Crystal record: YCuP2S6 (P-31c)

YCuP2S6 was built from ScAgP2Se6 (P-31c) by replacing Ag by Cu, then replacing Sc by Y, then replacing Se by S.

Structure relaxed by r2SCAN+D3(BJ) in the program VASP. Also run on that structure: the hybrid HSE06+D3(BJ) (VASP). Relaxed separately: rev-vdW-DF2 (VASP).

Computing times, on virtual CPUs of a shared Intel Xeon server
Method | k-points | One run
r2SCAN+D3(BJ) (VASP) | 6×6×3 | 7.3 min on 16 CPUs
rev-vdW-DF2 (VASP) | 6×6×3 | 8.4 min on 16 CPUs
HSE06+D3(BJ) (VASP) | 3×3×2 | 12 min on 16 CPUs
One run is the wall time to compute the 20-atom cell from scratch, at fixed geometry with those k-points, plus any analysis of its bands, orbitals and charges, which differs between methods.

A machine-learned potential finds that this structure, once disturbed, distorts and gains at least 10 meV per atom. The formation energy's elemental references include orthorhombic P and the S8 molecule.

data_YCuP2S6
_symmetry_space_group_name_H-M 'P-31c'
_symmetry_Int_Tables_number 163
_cell_length_a 6.141
_cell_length_b 6.141
_cell_length_c 12.898
_cell_angle_alpha 90
_cell_angle_beta 90
_cell_angle_gamma 120
loop_
_atom_site_label
_atom_site_fract_x
_atom_site_fract_y
_atom_site_fract_z
P1 0.6667 0.3333 0.164
Y1 0 0 0.25
S1 0.3602 0.0058 0.1227
Cu1 0.3333 0.6667 0.25

Y has 6 S at 2.74 Å; Cu has 6 S at 2.59 Å.

Method | Band gap (eV) | Formation energy (eV/atom) | Volume per atom (Å³) | Harmonic-mean electron mass (m_e)
r2SCAN+D3(BJ) | 1.51 | −0.883 | 21.06 | 0.817
HSE06+D3(BJ) | 2.44 | n/a | n/a | n/a
rev-vdW-DF2 | 1.25 | −0.788 | 21.27 | n/a

In r2SCAN+D3(BJ) the gap is indirect; the valence edge is mainly Cu d and S p.